MgInSnAs (P4mm)

This crystal was modelled from MgInSnBi (P4mm) by replacing Bi by As.

Method
VASP relaxed the cell in PBEsol, with PBE PAW potentials (Mg, As, In_d, Sn_d), a 450 eV cutoff, Gaussian smearing of 0.1 eV. That geometry also served for the hybrid HSE06 (VASP). A copy was also relaxed with the machine-learned potential SevenNet-l3i5 and TM (VASP).

Computing times, on virtual CPUs of a shared Intel Xeon server
Method | k-points | One run
PBEsol (VASP) | 11×11×4 | 39 s on 1 CPU
TM (VASP) | 11×11×4 | 13 min on 1 CPU
HSE06 (VASP) | 14×14×6 | 18 min on 16 CPUs
RPA@r2SCAN (VASP) | n/a | 99 min on 16 CPUs
SevenNet-l3i5 | n/a | under 1 s on 1 CPU
One run is the wall time to compute the 4-atom cell from scratch, at fixed geometry with those k-points, plus any analysis of its bands, orbitals and charges, which differs between methods. HSE06 (VASP) takes its exact exchange from every second k-point along each axis. The RPA's time for a cell covers about twenty starts of its program, on the primitive cell and several k-meshes, which count as one run.

The cell's proportions changed by 61% as it relaxed. PBEsol: This metal's shear constants change too much with the k-mesh or smearing to give. The Fermi velocity is from interpolated bands, which at times puts it 10 to 20% too low. HSE06 tends to make a metal's bands too wide and its moments too large, so a GGA is often nearer to measurement. TM is Tao and Mo's meta-GGA, which comes from an expansion of the density matrix. The density of states is a broadened average over interpolated bands, and can be 20% or more from the value at the Fermi level itself.

Structure
Tetragonal, P4mm (No. 99), with a = 3.757 Å, c = 6.618 Å
Mg 1a (0, 0, 0.939)
In 1a (0, 0, 0.493)
Sn 1b (1/2, 1/2, 0.223)
As 1b (1/2, 1/2, 0.806)

Properties
Formation energy (eV/atom): PBEsol gives −0.105, SevenNet-l3i5 gives −0.088, TM gives −0.126
Volume per atom (Å³): PBEsol gives 23.35, SevenNet-l3i5 gives 26.28, TM gives 22.67
Density of states at E_F (states/eV per atom): PBEsol gives 0.45, HSE06 gives 0.40, TM gives 0.46
Highest phonon at Γ (cm⁻¹): PBEsol gives 203, SevenNet-l3i5 gives 191
Mean Fermi velocity (10⁵ m/s): PBEsol gives 7.2, HSE06 gives 8.7, TM gives 7.5

It has no band gap in PBEsol, and the states at the Fermi level are mainly As p and Sn p. It has none in HSE06 either. Local-orbital BLYP in the program SIESTA has no result, as it relaxes the crystal to another structure. r2SCAN in the program GPAW has no result, as it relaxes the crystal to another structure.

Stability
At 0 K, SevenNet-l3i5 finds almost no stiffness against one strain. The RPA's numerical error is about 5 meV per atom in a crystal with a clear gap and 15 in one without, or at times three times that, so it doesn't resolve smaller differences. In RPA@r2SCAN (VASP), at the PBEsol geometry and so with some strain energy, this crystal's formation energy from the elements is −0.087 eV/atom.